Relaxed structures from a DFT study of interstitial Si in ZnTe (F-43m)

They can include metastable forms and reference structures, such as a clean host or a free molecule. Learned potentials proposed many of the starting structures, and made any amorphous part.

A periodic cell (SiTe64Zn64, charge +2), relaxed in r2SCAN+rVV10:
129
Lattice="-12.1628 0 12.1628 0 12.1628 12.1628 -12.1628 12.1628 0" pbc="T T T"
Zn -0.018 0.018 0.018
Zn -3.026 3.026 0.017
Zn -6.042 6.039 0.036
Zn -9.171 9.167 0.042
Zn -3.026 0.016 3.026
Zn -6.066 3.043 3.043
Zn -0.018 3.025 3.025
Zn -3.044 6.064 3.043
Zn -12.161 9.136 3.042
Zn -9.138 12.16 3.042
Zn -9.119 6.088 3.055
Zn -6.088 9.119 3.055
Te -4.566 4.564 4.566
Te -7.602 7.6 4.564
Te -10.639 10.635 4.564
Te -13.684 13.681 4.562
Zn -6.042 0.036 6.04
Zn -0.036 6.039 6.04
Zn -15.164 9.166 6.035
Zn -9.168 15.165 6.038
Zn -3.044 3.043 6.065
Zn -9.12 3.056 6.087
Zn -12.149 6.087 6.086
Zn -6.085 6.086 6.084
Zn -9.121 9.121 6.082
Zn -3.056 9.119 6.086
Zn -6.087 12.149 6.086
Zn -12.161 12.16 6.064
Te -7.602 4.563 7.602
Te -10.639 7.6 7.602
Te -4.564 7.601 7.602
Te -13.677 10.64 7.603
Te -7.602 10.637 7.602
Te -16.726 13.687 7.603
Te -10.643 13.673 7.602
Te -13.691 16.723 7.602
Zn -12.16 3.043 9.136
Zn -6.088 3.055 9.118
Zn -9.12 6.083 9.119
Zn -3.055 6.087 9.118
Zn -12.151 9.118 9.116
Zn -6.083 9.121 9.12
Zn -15.181 12.187 9.1
Zn -9.118 12.151 9.116
Zn -3.042 12.16 9.137
Zn -12.189 15.179 9.099
Zn -9.167 0.039 9.166
Zn -15.169 6.039 9.164
Zn -18.153 9.213 9.214
Zn -0.042 9.167 9.169
Zn -6.038 15.165 9.166
Zn -9.217 18.146 9.217
Te -10.638 4.562 10.637
Te -13.677 7.6 10.643
Te -7.602 7.6 10.638
Te -10.64 10.638 10.639
Te -4.563 10.636 10.639
Te -19.763 13.686 10.642
Te -13.685 13.682 10.65
Te -7.602 13.674 10.643
Te -16.726 16.725 10.64
Te -13.689 19.76 10.642
Te -16.672 10.688 10.694
Te -10.694 16.664 10.694
Zn -6.087 6.086 12.147
Zn -9.118 9.118 12.149
Zn -9.137 3.042 12.159
Zn -12.16 6.064 12.158
Zn -15.18 9.099 12.187
Zn -3.042 9.136 12.16
Zn -18.264 12.185 12.184
Zn -12.156 12.158 12.155
Zn -6.064 12.16 12.16
Zn -15.211 15.211 12.159
Zn -9.1 15.179 12.188
Zn -12.186 18.262 12.185
Te -13.683 4.56 13.683
Te -16.725 7.6 13.69
Te -10.643 7.601 13.676
Te -19.763 10.639 13.689
Te -13.684 10.648 13.684
Te -7.604 10.641 13.676
Te -22.805 13.681 13.683
Te -16.72 13.683 13.684
Te -10.65 13.682 13.684
Te -4.562 13.681 13.684
Te -19.765 16.723 13.676
Te -13.684 16.718 13.685
Te -7.603 16.722 13.691
Te -16.725 19.76 13.675
Te -10.643 19.76 13.691
Te -13.684 22.803 13.684
Zn -9.165 6.039 15.166
Zn -12.189 9.099 15.178
Zn -6.035 9.166 15.159
Zn -15.211 12.161 15.21
Zn -9.101 12.187 15.18
Zn -18.27 15.183 15.181
Zn -12.16 15.211 15.21
Zn -15.183 18.266 15.183
Te -13.69 7.6 16.725
Te -16.727 10.639 16.727
Te -10.694 10.689 16.671
Te -19.765 13.674 16.724
Te -13.685 13.683 16.72
Te -7.604 13.687 16.726
Te -22.816 16.712 16.714
Te -16.677 16.672 16.676
Te -10.641 16.725 16.727
Te -19.764 19.762 16.703
Te -13.676 19.761 16.725
Te -16.716 22.812 16.716
Zn -9.214 9.214 18.151
Zn -18.155 18.158 18.151
Zn -12.185 12.186 18.262
Zn -15.183 15.184 18.268
Te -13.688 10.639 19.762
Te -16.724 13.674 19.764
Te -10.642 13.686 19.762
Te -19.764 16.698 19.765
Te -13.676 16.723 19.765
Te -22.823 19.759 19.768
Si -19.772 19.751 19.772
Te -16.706 19.761 19.764
Te -19.767 22.816 19.767
Te -13.683 13.682 22.805
Te -16.714 16.712 22.816
Te -19.769 19.76 22.825
Te -22.816 22.814 22.816

A periodic cell (SiTe64Zn64), relaxed in r2SCAN+rVV10:
129
Lattice="-12.1628 0 12.1628 0 12.1628 12.1628 -12.1628 12.1628 0" pbc="T T T"
Zn -6.035 6.039 0.016
Si -10.885 11.321 0.815
Zn -0.039 3.055 3.015
Zn -9.133 6.133 3.028
Zn -6.126 3.08 3.057
Zn -3.269 0.089 3.209
Te -7.576 7.623 4.546
Te -10.653 10.66 4.531
Te -13.686 13.68 4.548
Te -4.557 4.569 4.557
Zn -9.123 9.145 6.042
Zn -6.12 0.02 6.119
Zn -9.117 3.079 6.074
Zn -3.027 3.061 6.075
Zn -6.067 6.105 6.077
Zn -12.14 12.178 6.075
Te -7.579 4.578 7.595
Te -10.638 7.615 7.561
Te -4.544 7.621 7.604
Te -13.663 10.644 7.573
Te -7.611 10.653 7.574
Te -16.707 13.691 7.582
Te -10.629 13.698 7.587
Te -13.674 16.737 7.607
Zn -8.948 0.109 9.031
Zn -12.118 3.03 9.148
Zn -6.01 3.092 9.097
Zn -15.177 6.068 9.115
Zn -9.115 6.12 9.077
Zn -2.995 6.135 9.126
Zn -18.19 9.094 9.109
Zn -12.146 9.13 9.098
Zn -6.109 9.13 9.091
Zn -15.175 12.177 9.086
Zn -9.124 12.168 9.109
Zn -3.1 12.166 9.085
Zn -12.15 15.215 9.116
Te -10.615 4.597 10.61
Te -13.659 7.599 10.62
Te -7.605 7.604 10.631
Te -16.669 10.629 10.6
Te -10.637 10.642 10.635
Te -4.606 10.646 10.621
Te -19.65 13.717 10.631
Te -13.67 13.687 10.63
Te -7.608 13.687 10.635
Te -10.637 16.735 10.637
Te -16.675 16.759 10.635
Te -13.657 19.823 10.675
Zn -8.984 3.156 12.058
Zn -6.104 6.058 12.135
Zn -3.208 9.027 12.129
Zn -15.173 9.12 12.146
Zn -18.132 12.168 12.138
Zn -12.145 6.093 12.151
Zn -21.066 9.045 12.151
Zn -9.121 9.125 12.158
Zn -12.155 12.169 12.153
Zn -6.104 12.17 12.162
Zn -15.164 15.23 12.156
Zn -9.122 15.215 12.157
Zn -3.097 15.242 12.176
Zn -12.13 18.274 12.169
Zn -0.782 12.025 12.303
Te -22.65 13.907 13.643
Te -10.62 19.833 13.649
Te -13.688 4.573 13.657
Te -16.667 7.571 13.667
Te -10.637 7.602 13.681
Te -19.556 10.583 13.654
Te -13.671 10.642 13.679
Te -7.606 10.64 13.685
Te -16.674 13.707 13.681
Te -10.639 13.686 13.679
Te -4.623 13.723 13.691
Te -19.726 16.739 13.701
Te -13.654 16.746 13.679
Te -7.624 16.749 13.682
Te -16.804 19.686 13.699
Te -14.195 22.621 13.953
Zn -21.329 12.014 14.973
Zn -15.172 6.083 15.215
Zn -9.129 6.074 15.2
Zn -18.118 9.09 15.234
Zn -12.156 9.129 15.202
Zn -6.105 9.111 15.209
Zn -15.178 12.174 15.204
Zn -9.121 12.171 15.204
Zn -18.252 15.164 15.218
Zn -12.145 15.222 15.201
Zn -15.204 18.235 15.207
Zn -12.201 21.357 15.153
Te -19.795 13.595 16.638
Te -13.66 7.602 16.738
Te -10.635 10.643 16.728
Te -13.656 13.691 16.727
Te -7.614 13.691 16.736
Te -22.809 16.701 16.708
Te -16.718 16.699 16.714
Te -10.632 16.752 16.714
Te -19.779 19.744 16.734
Te -13.668 19.746 16.711
Te -16.665 10.65 16.754
Te -16.828 22.778 16.825
Zn -18.264 12.175 18.197
Zn -21.248 15.153 18.172
Zn -15.197 15.199 18.242
Zn -24.301 18.237 18.249
Zn -18.231 18.228 18.234
Zn -12.177 18.234 18.247
Zn -21.288 21.278 18.244
Zn -15.179 21.273 18.226
Zn -15.155 9.136 18.276
Zn -12.141 12.173 18.251
Te -16.752 13.68 19.728
Te -19.771 16.694 19.72
Te -16.69 19.737 19.745
Te -13.65 10.668 19.803
Te -10.612 13.696 19.765
Te -13.663 16.688 19.78
Te -22.804 19.768 19.782
Te -19.725 22.771 19.752
Zn -18.258 15.2 21.261
Zn -21.266 18.222 21.255
Zn -24.276 21.343 21.333
Te -22.456 22.753 22.674
Te -13.795 13.729 22.77
Te -16.726 16.714 22.776
Te -19.661 19.661 22.758

A periodic cell (SiTe64Zn64, charge -2), relaxed in r2SCAN+rVV10:
129
Lattice="-12.1628 0 12.1628 0 12.1628 12.1628 -12.1628 12.1628 0" pbc="T T T"
Zn -3.076 3.077 0.032
Zn -5.996 5.989 0.024
Zn -0.531 0.439 0.494
Zn -6.144 3.087 3.086
Zn -0.037 3.094 3.087
Zn -3.066 6.114 3.065
Zn -3.401 0.206 3.397
Te -10.673 10.661 4.493
Te -4.587 4.588 4.588
Te -7.614 7.609 4.551
Te -13.732 13.762 4.64
Zn -0.024 6.006 6.021
Zn -9.156 9.152 6.033
Zn -12.186 12.159 6.048
Zn -9.165 3.057 6.115
Zn -6.096 6.138 6.107
Zn -6.215 0.004 6.21
Zn -3.091 3.093 6.157
Te -7.613 4.586 7.611
Te -10.658 7.615 7.572
Te -4.54 7.612 7.624
Te -13.7 10.641 7.583
Te -7.608 10.634 7.59
Te -16.77 13.697 7.639
Te -10.649 13.664 7.58
Te -13.697 16.734 7.629
Zn -12.149 3.081 9.105
Zn -9.13 6.125 9.116
Zn -12.172 9.129 9.104
Zn -6.059 9.145 9.133
Zn -15.223 12.159 9.12
Zn -9.124 12.16 9.109
Zn -12.153 15.201 9.113
Zn -6.05 15.152 9.108
Zn -6.109 3.074 9.166
Zn -15.167 18.28 9.184
Zn -21.392 12.134 9.277
Te -10.649 4.602 10.641
Te -13.691 7.605 10.635
Te -7.588 7.612 10.649
Te -16.75 10.635 10.629
Te -10.645 10.637 10.64
Te -13.685 13.676 10.633
Te -7.597 13.668 10.64
Te -10.631 16.712 10.618
Te -13.612 19.797 10.58
Te -4.533 10.657 10.659
Te -19.783 13.717 10.657
Te -16.715 16.735 10.652
Te -11.786 22.578 11.992
Zn -15.221 9.132 12.149
Zn -9.124 15.207 12.148
Zn -12.14 18.288 12.143
Zn -9.125 3.089 12.159
Zn -12.178 6.1 12.172
Zn -9.114 9.129 12.168
Zn -18.288 12.161 12.166
Zn -12.166 12.167 12.163
Zn -6.067 12.169 12.178
Zn -15.202 15.209 12.17
Zn -18.207 18.267 12.182
Zn -15.027 21.392 12.154
Te -19.821 10.586 13.595
Te -10.498 19.692 13.617
Te -16.659 19.797 13.636
Te -13.707 4.592 13.703
Te -16.732 7.607 13.685
Te -10.639 7.604 13.688
Te -13.684 10.635 13.683
Te -7.598 10.646 13.692
Te -16.723 13.668 13.673
Te -10.637 13.678 13.683
Te -22.819 13.816 13.746
Te -4.639 13.759 13.721
Te -19.743 16.741 13.68
Te -13.663 16.727 13.659
Te -7.607 16.715 13.684
Te -14.169 22.978 14.101
Zn -12.062 21.484 14.815
Zn -21.309 12.14 15.114
Zn -12.152 9.132 15.219
Zn -18.291 9.166 15.166
Zn -15.207 12.165 15.211
Zn -9.124 12.162 15.222
Zn -18.233 15.203 15.196
Zn -12.172 15.208 15.199
Zn -21.273 18.243 15.205
Zn -9.135 18.217 15.21
Zn -15.161 18.281 15.193
Zn -18.2 21.269 15.164
Te -13.579 19.852 16.581
Te -13.684 7.607 16.734
Te -16.719 10.619 16.72
Te -10.628 10.632 16.747
Te -19.759 13.642 16.668
Te -13.665 13.662 16.73
Te -22.785 16.701 16.712
Te -16.685 16.72 16.69
Te -10.656 16.719 16.732
Te -19.724 19.744 16.69
Te -7.636 13.698 16.763
Te -16.896 22.79 16.892
Zn -15.14 21.251 18.149
Zn -18.242 12.159 18.226
Zn -21.273 15.155 18.205
Zn -15.197 15.196 18.233
Zn -18.22 18.217 18.223
Zn -12.202 18.289 18.174
Zn -21.251 21.239 18.234
Zn -15.165 9.168 18.291
Zn -12.153 12.161 18.294
Te -22.739 19.577 19.609
Te -19.713 16.631 19.709
Te -13.674 16.742 19.73
Te -16.668 19.747 19.701
Te -13.594 10.591 19.825
Te -16.685 13.637 19.75
Te -10.633 13.69 19.803
Te -19.822 22.772 19.823
Zn -21.231 18.169 21.219
Zn -18.22 21.24 21.232
Zn -23.968 21.265 21.21
Zn -15.142 12.128 21.296
Zn -15.203 18.237 21.262
Si -22.268 22.39 22.33
Te -19.567 19.541 22.71
Te -13.753 13.799 22.785
Te -16.697 16.683 22.777
Zn -21.148 21.188 23.986

A periodic cell (SiTe64Zn64, charge -1, atomic moments summing to 0.5 μB), relaxed in r2SCAN+rVV10:
129
Lattice="-12.1628 0 12.1628 0 12.1628 12.1628 -12.1628 12.1628 0" pbc="T T T"
Zn -3.088 3.108 0.035
Zn -5.986 5.972 0.041
Zn -0.453 0.412 0.348
Zn -9.151 12.095 2.967
Zn -6.12 3.062 3.072
Zn -0.013 3.095 3.083
Zn -3.045 6.118 3.076
Zn -3.227 0.126 3.245
Te -10.657 10.627 4.545
Te -4.567 4.572 4.574
Te -7.607 7.601 4.552
Te -13.693 13.732 4.614
Zn -9.103 15.145 6.043
Zn -9.132 3.053 6.091
Zn -3.051 3.08 6.125
Zn -6.084 6.105 6.085
Zn -9.123 9.122 6.071
Zn -6.079 12.14 6.059
Zn -18.233 12.166 6.094
Zn -12.165 12.156 6.073
Zn -12.151 18.214 6.071
Te -7.599 4.566 7.604
Te -10.645 7.598 7.598
Te -4.553 7.601 7.611
Te -13.685 10.638 7.597
Te -7.6 10.634 7.603
Te -16.725 13.695 7.613
Te -10.64 13.674 7.597
Te -13.68 16.734 7.621
Zn -6.101 3.037 9.139
Zn -12.145 3.077 9.115
Zn -9.117 6.089 9.121
Zn -12.163 9.123 9.119
Zn -6.063 9.129 9.131
Zn -3.001 12.128 9.143
Zn -15.214 12.159 9.124
Zn -9.118 12.162 9.12
Zn -12.155 15.205 9.124
Zn -6.06 15.153 9.098
Zn -15.222 18.224 9.155
Te -13.686 7.601 10.64
Te -7.594 7.601 10.647
Te -16.736 10.627 10.629
Te -10.642 10.64 10.644
Te -19.78 13.678 10.636
Te -13.683 13.678 10.641
Te -7.596 13.675 10.646
Te -10.638 16.718 10.643
Te -13.692 19.733 10.608
Te -10.643 4.581 10.651
Te -4.537 10.634 10.67
Te -16.738 16.7 10.656
Te -11.758 22.574 11.599
Zn -9.125 3.043 12.147
Zn -12.172 6.092 12.173
Zn -15.216 9.124 12.158
Zn -9.117 9.124 12.164
Zn -18.276 12.142 12.154
Zn -12.165 12.164 12.169
Zn -6.067 12.165 12.173
Zn -15.205 15.193 12.173
Zn -9.119 15.205 12.16
Zn -18.242 18.239 12.175
Zn -12.163 18.267 12.166
Zn -15.142 21.299 12.194
Te -19.817 10.571 13.591
Te -10.583 19.768 13.632
Te -13.696 4.591 13.709
Te -16.72 7.598 13.693
Te -10.639 7.603 13.687
Te -13.681 10.632 13.685
Te -7.598 10.642 13.688
Te -16.731 13.651 13.671
Te -10.638 13.678 13.688
Te -4.602 13.727 13.707
Te -22.824 13.759 13.737
Te -19.764 16.711 13.682
Te -13.675 16.714 13.68
Te -7.609 16.718 13.697
Te -16.713 19.753 13.68
Te -13.95 22.875 13.973
Zn -12.156 21.298 15.123
Zn -18.281 9.143 15.172
Zn -12.152 9.129 15.219
Zn -15.208 12.154 15.209
Zn -9.12 12.163 15.22
Zn -18.248 15.174 15.195
Zn -12.168 15.198 15.21
Zn -21.277 18.241 15.199
Zn -15.206 18.225 15.205
Zn -9.152 18.255 15.189
Zn -18.24 21.271 15.191
Te -16.715 10.61 16.719
Te -10.624 10.631 16.747
Te -19.774 13.613 16.671
Te -13.673 13.657 16.729
Te -7.607 13.682 16.747
Te -22.781 16.718 16.735
Te -16.717 16.684 16.714
Te -10.64 16.72 16.719
Te -19.747 19.741 16.713
Te -13.655 19.751 16.689
Te -13.667 7.609 16.75
Te -16.783 22.776 16.789
Zn -15.198 15.177 18.246
Zn -18.231 18.214 18.231
Zn -12.164 18.241 18.231
Zn -15.168 21.264 18.216
Zn -15.17 9.145 18.287
Zn -12.153 12.154 18.272
Zn -21.234 21.277 18.261
Te -19.738 16.648 19.723
Te -13.682 16.723 19.75
Te -22.747 19.672 19.715
Te -16.691 19.739 19.724
Te -19.699 22.807 19.728
Te -13.612 10.608 19.82
Te -16.701 13.626 19.754
Te -10.646 13.705 19.767
Zn -18.231 21.25 21.242
Zn -9.159 12.164 21.276
Zn -21.231 18.179 21.266
Zn -15.196 18.245 21.271
Zn -24.136 21.274 21.304
Si -22.033 22.331 22.185
Te -19.557 19.543 22.746
Te -13.789 13.828 22.771
Te -16.705 16.688 22.769
Zn -21.172 21.142 24.049

A periodic cell (SiTe64Zn64, charge +1, atomic moments summing to 0.5 μB), relaxed in r2SCAN+rVV10:
129
Lattice="-12.1628 0 12.1628 0 12.1628 12.1628 -12.1628 12.1628 0" pbc="T T T"
Zn -0.016 0.023 0.013
Zn -6.059 6.054 0.002
Zn -9.171 9.173 0.03
Zn -3.026 0.02 3.028
Zn -6.073 3.042 3.035
Zn -9.115 6.087 3.04
Zn -3.062 6.073 3.022
Zn -12.134 9.143 3.019
Zn -6.089 9.126 3.043
Te -4.568 4.56 4.558
Te -7.601 7.603 4.559
Te -10.631 10.652 4.561
Te -13.678 13.688 4.559
Zn -6.024 0.016 6.023
Zn -0.124 6.027 6.036
Zn -15.048 9.171 6.011
Zn -9.111 3.039 6.085
Zn -3.061 3.025 6.064
Zn -12.134 6.077 6.075
Zn -6.085 6.085 6.078
Zn -9.118 9.128 6.079
Zn -3.064 9.126 6.076
Zn -12.13 12.199 6.071
Zn -6.089 12.17 6.083
Te -7.601 4.56 7.601
Te -10.635 7.603 7.6
Te -4.566 7.602 7.601
Te -7.6 10.648 7.602
Te -13.632 10.681 7.604
Te -16.731 13.672 7.601
Te -10.615 13.709 7.601
Te -13.731 16.687 7.609
Zn -12.137 3.021 9.133
Zn -6.091 3.04 9.114
Zn -9.119 6.083 9.122
Zn -3.067 6.076 9.122
Zn -18.064 9.099 9.088
Zn -12.139 9.13 9.119
Zn -6.082 9.128 9.121
Zn -15.189 12.172 9.108
Zn -9.114 12.17 9.119
Zn -3.072 12.193 9.13
Zn -12.178 15.192 9.108
Zn -9.265 18.26 9.132
Zn -9.177 0.018 9.177
Zn -15.071 6.026 9.156
Zn -0.14 9.164 9.171
Te -10.634 4.558 10.645
Te -7.601 7.603 10.641
Te -10.63 10.649 10.643
Te -4.569 10.651 10.643
Te -19.769 13.68 10.643
Te -13.68 13.68 10.644
Te -7.595 13.692 10.639
Te -16.737 16.712 10.645
Te -13.641 7.611 10.665
Te -16.7 10.653 10.654
Te -10.676 16.703 10.664
Te -13.737 19.754 10.677
Zn -15.197 3.046 12.169
Zn -9.126 3.044 12.166
Zn -12.139 6.076 12.179
Zn -6.087 6.085 12.156
Zn -15.188 9.112 12.17
Zn -9.114 9.126 12.158
Zn -3.065 9.142 12.181
Zn -18.257 12.169 12.167
Zn -12.159 12.161 12.159
Zn -6.077 12.176 12.16
Zn -15.208 15.202 12.159
Zn -9.116 15.197 12.166
Zn -12.183 18.256 12.173
Te -13.681 4.567 13.683
Te -16.738 7.607 13.67
Te -10.625 7.606 13.692
Te -19.768 10.65 13.687
Te -13.679 10.642 13.683
Te -7.598 10.648 13.681
Te -22.806 13.69 13.687
Te -16.727 13.68 13.683
Te -10.638 13.678 13.682
Te -4.557 13.688 13.678
Te -19.765 16.724 13.687
Te -13.685 16.714 13.683
Te -7.598 16.722 13.676
Te -16.732 19.764 13.687
Te -10.635 19.762 13.675
Te -13.682 22.807 13.682
Zn -12.166 3.048 15.2
Zn -9.135 6.062 15.197
Zn -12.17 9.115 15.194
Zn -6.048 9.159 15.177
Zn -21.286 12.182 15.212
Zn -15.207 12.161 15.202
Zn -9.117 12.162 15.201
Zn -18.245 15.205 15.197
Zn -12.161 15.202 15.202
Zn -15.187 18.26 15.189
Te -13.722 7.611 16.694
Te -10.655 10.643 16.721
Te -16.736 10.65 16.721
Te -19.763 13.702 16.731
Te -13.685 13.68 16.717
Te -7.596 13.678 16.719
Te -22.821 16.739 16.73
Te -16.695 16.715 16.707
Te -10.625 16.711 16.714
Te -19.744 19.778 16.715
Te -13.62 19.752 16.679
Te -16.682 22.793 16.717
Zn -12.179 12.166 18.249
Zn -21.291 15.229 18.226
Zn -15.191 15.197 18.248
Zn -18.122 18.269 18.242
Zn -9.256 9.084 18.274
Te -16.452 19.745 19.722
Te -13.731 10.675 19.757
Te -16.744 13.707 19.762
Te -10.633 13.668 19.758
Te -13.63 16.683 19.75
Te -19.758 16.766 19.776
Te -23.049 19.745 19.782
Si -19.742 19.946 19.847
Te -19.769 22.853 19.764
Zn -18.227 15.217 21.309
Te -13.688 13.689 22.804
Te -16.698 16.739 22.794
Te -19.795 19.784 22.83
Te -22.85 22.798 22.806

A periodic cell (SiTe64Zn64), relaxed in r2SCAN+rVV10:
129
Lattice="-12.1628 0 12.1628 0 12.1628 12.1628 -12.1628 12.1628 0" pbc="T T T"
Zn -6.082 3.047 3.046
Zn -0.05 3.011 3.043
Zn -9.115 6.085 3.044
Zn -3.066 6.101 3.059
Zn -12.146 9.112 3.058
Zn -9.136 12.123 3.069
Te -4.565 4.56 4.572
Te -7.603 7.607 4.564
Te -10.626 10.595 4.607
Te -13.706 13.65 4.577
Zn -9.104 3.063 6.11
Zn -12.12 6.09 6.141
Zn -6.09 6.086 6.072
Zn -12.164 12.14 6.083
Zn -18.219 12.156 6.07
Zn -6.108 12.157 6.062
Zn -15.211 15.192 6.089
Zn -9.148 9.045 6.153
Te -13.562 16.7 7.484
Te -7.569 4.567 7.629
Te -4.53 7.601 7.573
Te -13.673 10.609 7.603
Te -7.588 10.612 7.6
Te -16.718 13.662 7.603
Te -10.618 13.66 7.582
Te -10.57 7.486 7.716
Zn -2.791 6.176 8.923
Zn -9.103 0.064 9.12
Zn -12.134 9.071 9.098
Zn -6.01 9.128 9.103
Zn -15.189 12.147 9.108
Zn -9.098 12.147 9.113
Zn -3.08 12.159 9.092
Zn -12.129 15.198 9.097
Zn -18.177 15.263 9.161
Zn -9.026 5.882 9.405
Te -16.218 16.582 10.35
Te -13.73 7.627 10.632
Te -10.656 10.649 10.62
Te -16.75 10.67 10.636
Te -13.596 13.611 10.608
Te -7.603 13.683 10.636
Te -10.626 16.725 10.626
Te -13.614 19.806 10.62
Te -10.868 4.477 10.659
Te -7.665 7.793 10.696
Te -4.556 10.647 10.651
Te -19.779 13.76 10.668
Si -7.38 5.156 11.382
Zn -17.502 18.105 12.02
Zn -2.996 9.141 12.136
Zn -0.059 12.106 12.137
Zn -18.275 12.193 12.149
Zn -12.136 18.25 12.148
Zn -9.365 2.939 12.164
Zn -18.249 6.09 12.163
Zn -12.277 6.081 12.17
Zn -21.284 9.135 12.159
Zn -15.239 9.154 12.156
Zn -9.211 9.212 12.236
Zn -12.126 12.141 12.169
Zn -6.093 12.171 12.161
Zn -15.036 15.129 12.159
Zn -9.12 15.209 12.16
Zn -3.064 15.203 12.164
Te -16.746 13.757 13.628
Te -13.733 4.548 13.717
Te -16.731 7.608 13.682
Te -10.751 7.64 13.664
Te -19.764 10.65 13.682
Te -13.727 10.69 13.668
Te -7.614 10.673 13.708
Te -22.916 13.557 13.73
Te -10.632 13.686 13.687
Te -4.571 13.677 13.688
Te -13.63 16.724 13.691
Te -7.599 16.724 13.684
Te -16.616 19.79 13.708
Te -10.631 19.768 13.682
Te -13.687 22.779 13.704
Te -20.161 16.646 13.84
Zn -18.296 15.257 15.137
Zn -18.251 9.129 15.2
Zn -6.113 9.105 15.171
Zn -12.23 9.184 15.198
Zn -3.059 12.148 15.202
Zn -15.247 12.231 15.175
Zn -9.119 12.199 15.239
Zn -12.127 15.21 15.226
Zn -15.135 18.237 15.235
Zn -9.305 6.218 15.287
Te -13.694 7.623 16.714
Te -16.729 10.668 16.695
Te -10.661 10.661 16.715
Te -19.765 13.684 16.695
Te -13.698 13.702 16.707
Te -22.833 16.693 16.727
Te -16.764 16.747 16.673
Te -10.622 16.732 16.747
Te -19.792 19.785 16.719
Te -16.735 22.769 16.705
Te -7.59 13.699 16.751
Te -13.641 19.75 16.762
Zn -12.114 6.115 18.18
Zn -15.208 9.159 18.217
Zn -9.125 9.172 18.247
Zn -12.175 12.187 18.232
Zn -21.27 15.196 18.242
Zn -15.258 15.213 18.194
Zn -18.265 18.256 18.231
Zn -15.202 21.276 18.239
Te -16.751 13.687 19.739
Te -13.749 16.73 19.719
Te -22.79 19.786 19.743
Te -13.687 10.66 19.751
Te -10.663 13.704 19.761
Te -19.766 16.726 19.759
Te -16.751 19.774 19.754
Te -19.768 22.839 19.767
Zn -12.305 15.155 21.229
Zn -12.123 9.173 21.256
Zn -18.247 15.208 21.281
Zn -21.283 18.265 21.27
Zn -15.23 18.255 21.275
Zn -18.263 21.305 21.28
Te -13.746 13.644 22.806
Te -16.732 16.726 22.805
Te -19.766 19.77 22.805
Te -22.777 22.833 22.79

A periodic cell (SiTe27Zn27), relaxed in r2SCAN+rVV10:
55
Lattice="9.1221 0 -9.1221 0 9.1221 -9.1221 9.1221 9.1221 0" pbc="T T T"
Zn 12.217 12.174 -18.17
Te 10.612 10.687 -16.703
Te 13.756 13.723 -16.696
Te 16.792 16.699 -16.721
Zn 12.188 9.214 -15.202
Zn 11.995 15.065 -14.973
Te 17.197 13.582 -13.812
Te 10.724 7.654 -13.669
Te 7.526 10.571 -13.675
Te 13.683 10.759 -13.674
Te 13.681 16.826 -13.674
Te 10.222 13.622 -13.603
Si 13.716 13.989 -13.581
Zn 15.487 15.048 -12.391
Zn 9.095 9.092 -12.174
Zn 15.18 9.202 -12.163
Zn 11.967 12.23 -12.171
Zn 3.005 9.094 -12.088
Te 7.585 7.515 -10.7
Te 16.746 10.69 -10.672
Te 10.547 16.706 -10.656
Te 10.725 4.571 -10.587
Te 13.708 7.63 -10.637
Te 4.543 10.616 -10.61
Te 10.605 10.57 -10.627
Te 7.519 13.626 -10.59
Te 13.569 13.716 -10.642
Zn 6.091 9.078 -9.157
Zn 15.15 12.171 -9.198
Zn 9.114 0.049 -9.12
Zn 9.126 6.082 -9.12
Zn 15.226 6.119 -9.117
Zn 12.138 9.073 -9.088
Zn 9.119 12.136 -9.12
Zn 12.108 15.259 -9.13
Te 7.516 4.572 -7.664
Te 10.725 13.625 -7.663
Te 4.524 7.631 -7.612
Te 7.621 10.573 -7.621
Te 13.695 10.612 -7.644
Te 10.666 7.507 -7.541
Zn 0.243 6.135 -6.173
Zn 15.23 9.097 -6.155
Zn 3.086 3.013 -6.086
Zn 8.925 2.99 -6.128
Zn 6.037 6.1 -6.104
Zn 9.149 9.091 -6.082
Zn 6.256 12.235 -6.065
Te 4.559 4.554 -4.564
Te 7.516 7.654 -4.587
Te 10.721 10.562 -4.58
Zn 0.213 2.974 -2.995
Zn 6.038 3.013 -3.038
Zn 3.081 6.099 -3.026
Zn 8.882 6.125 -2.977

A periodic cell (SiTe27Zn27, charge -2), relaxed in r2SCAN+rVV10:
55
Lattice="9.1221 0 -9.1221 0 9.1221 -9.1221 9.1221 9.1221 0" pbc="T T T"
Zn 9.282 9.35 -18.086
Te 14.101 13.821 -16.867
Te 16.774 16.832 -16.686
Si 10.196 10.368 -16.222
Zn 11.952 14.609 -15.457
Zn 12.094 9.397 -15.356
Zn 9.11 6.127 -15.182
Zn 15.067 18.077 -15.106
Zn 8.86 11.784 -14.923
Te 10.611 7.75 -13.771
Te 13.497 16.429 -13.773
Te 13.694 10.719 -13.717
Te 16.741 13.678 -13.68
Te 10.443 13.543 -13.536
Te 7.287 10.437 -13.39
Zn 15.277 9.292 -12.18
Zn 12.147 18.082 -12.232
Zn 9.028 8.976 -12.053
Zn 12.116 12.139 -12.123
Zn 9.131 15.232 -12.097
Zn 15.156 15.201 -12.146
Zn 5.916 12.152 -12.001
Te 10.8 4.778 -11.086
Te 13.768 7.688 -10.711
Te 4.502 10.454 -10.601
Te 10.614 10.541 -10.615
Te 16.806 10.718 -10.597
Te 7.618 13.648 -10.65
Te 13.646 13.632 -10.591
Te 10.593 16.759 -10.568
Te 7.651 7.34 -10.503
Zn 6.06 3.02 -9.052
Zn 3.029 6.106 -9.104
Zn 6.141 8.985 -9.112
Zn 12.146 9.029 -9.104
Zn 9.139 12.133 -9.109
Zn 9.287 5.575 -8.99
Te 10.857 3.453 -7.954
Te 10.645 7.432 -7.625
Te 4.501 7.643 -7.553
Te 7.646 10.544 -7.609
Te 13.65 10.546 -7.573
Te 10.624 13.679 -7.583
Te 7.456 4.454 -7.392
Zn 6.013 6.12 -6.067
Zn 9.164 8.995 -6.11
Zn 12.15 12.133 -6.09
Zn 6.17 12.155 -6.124
Te 4.559 4.535 -4.573
Te 10.648 10.553 -4.592
Te 7.585 7.6 -4.529
Zn 3.16 6.353 -3.324
Zn 0.07 3.046 -3.082
Zn 3.556 3.521 -0.541
Zn 6.332 6.297 -0.097
